Relaxed structures: Mn2CoIn

Biaxial strain was applied to Mn2CoIn in the (001) plane. Positive strain is tensile. The atoms and the rest of the lattice relaxed, so that the only stress is the imposed one.

Mn2CoIn (F-43m), spin-polarized, relaxed in WC (GPAW) (doubtful):
{"group": "F-43m", "cell": {"a": 5.973}, "sites": [["Co", "4b", 0, 0, 0.5], ["In", "4c", 0.25, 0.25, 0.25], ["Mn", "4a", 0, 0, 0], ["Mn", "4d", 0.25, 0.25, 0.75]]}

Mn2CoIn (F-43m), spin-polarized, relaxed in GAM (VASP) (doubtful):
{"group": "F-43m", "cell": {"a": 6.332}, "sites": [["Co", "4b", 0, 0, 0.5], ["In", "4d", 0.25, 0.25, 0.75], ["Mn", "4a", 0, 0, 0], ["Mn", "4c", 0.25, 0.25, 0.25]]}

Mn2CoIn (F-43m), +3.6% biaxial strain in the (001) plane, spin-polarized, relaxed in PBEsol (VASP) (doubtful):
{"group": "I-4m2", "cell": {"a": 4.368, "c": 5.722}, "sites": [["Co", "2b", 0, 0, 0.5], ["In", "2c", 0, 0.5, 0.25], ["Mn", "2a", 0, 0, 0], ["Mn", "2d", 0, 0.5, 0.75]]}

Mn2CoIn (F-43m), +3.6% biaxial strain in the (001) plane, spin-polarized, relaxed in WC (GPAW) (doubtful):
{"group": "I-4m2", "cell": {"a": 4.376, "c": 5.725}, "sites": [["Co", "2b", 0, 0, 0.5], ["In", "2c", 0, 0.5, 0.25], ["Mn", "2a", 0, 0, 0], ["Mn", "2d", 0, 0.5, 0.75]]}

Mn2CoIn (F-43m), +3.6% biaxial strain in the (001) plane, spin-polarized, relaxed in GAM (VASP) (doubtful):
{"group": "I-4m2", "cell": {"a": 4.623, "c": 6.081}, "sites": [["Co", "2b", 0, 0, 0.5], ["In", "2c", 0, 0.5, 0.25], ["Mn", "2a", 0, 0, 0], ["Mn", "2d", 0, 0.5, 0.75]]}

Mn2CoIn (F-43m), +3.6% biaxial strain in the (001) plane, other dimensions held, spin-polarized, relaxed in PBEsol (VASP) (doubtful):
{"group": "I-4m2", "cell": {"a": 4.368, "c": 5.963}, "sites": [["Co", "2b", 0, 0, 0.5], ["In", "2c", 0, 0.5, 0.25], ["Mn", "2a", 0, 0, 0], ["Mn", "2d", 0, 0.5, 0.75]]}
